Orthorhombic Rh5Al3 from first principles

Rh5Al3 was modelled from Pt5Al3 (Cmmm) by replacing Pt by Rh.

How was it computed?
The geometry is from r2SCAN (our DFT code, 500 eV cutoff) under symmetry constraints. Values from the hybrid HSE06 (our DFT code) and PBEsol (our DFT code) follow a separate relaxation.

Computing times, on virtual CPUs of a shared AMD EPYC server
Method | k-points | One run
r2SCAN (our DFT code) | 7×7×10 | 53 s on 1 CPU
r2SCAN (VASP) | 7×7×10 | not given
PBEsol (our DFT code) | 7×7×10 | 32 s on 1 CPU
v2-sregTM (VASP) | 7×7×10 | not given
r2SCAN+SOC (our DFT code) | 7×7×10 | 87 s on 6 CPUs
MN12-SX (VASP) | 6×6×8 | not given
HSE06 (our DFT code) | 6×6×8 | 56 s on 4 CPUs
One run is the wall time to compute the 8-atom cell from scratch, at fixed geometry with those k-points, plus any analysis of its bands, orbitals and charges, which differs between methods. MN12-SX (VASP) takes its exact exchange from every second k-point along each axis.

A machine-learned potential finds that this structure, once disturbed, distorts and gains at least 5 meV per atom. HSE06 tends to make a metal's bands too wide and its moments too large, so a GGA is often nearer to measurement. The density of states is a broadened average over interpolated bands, and can be 20% or more from the value at the Fermi level itself.

Where are the atoms?
The crystal is orthorhombic (Cmmm). Its primitive cell in POSCAR format:
Rh5Al3
1.0
3.1891 -4.1442 0
3.1891 4.1442 0
0 0 4.0909
Al Rh
3 5
Direct
0.5 0.5 0
0.7696 0.2304 0.5
0.2304 0.7696 0.5
0 0 0
0 0.5 0
0.5 0 0
0.2749 0.2749 0.5
0.7251 0.7251 0.5

What does the calculation predict?
Property | Method and value
Formation energy (eV/atom) | r2SCAN gives −0.792, HSE06 gives −0.964, PBEsol gives −0.736
Volume per atom (Å³) | r2SCAN gives 13.52, HSE06 gives 13.37, PBEsol gives 13.40
Bulk modulus (GPa) | HSE06 gives 227, PBEsol gives 223
Density of states at E_F (states/eV per atom) | r2SCAN gives 0.53, HSE06 gives 0.32, PBEsol gives 0.64
Shear modulus (GPa) | HSE06 gives 105, PBEsol gives 86
Debye temperature from elasticity (K) | HSE06 gives 472, PBEsol gives 428

It has no band gap in r2SCAN, and the states at the Fermi level are mainly Rh d. It has none in MN12-SX or HSE06 either.

What is known of its stability?
At 0 K, PBEsol finds it unstable, with imaginary vibration at the zone centre (down to 40i cm⁻¹), though HSE06 finds no imaginary vibration at the zone centre.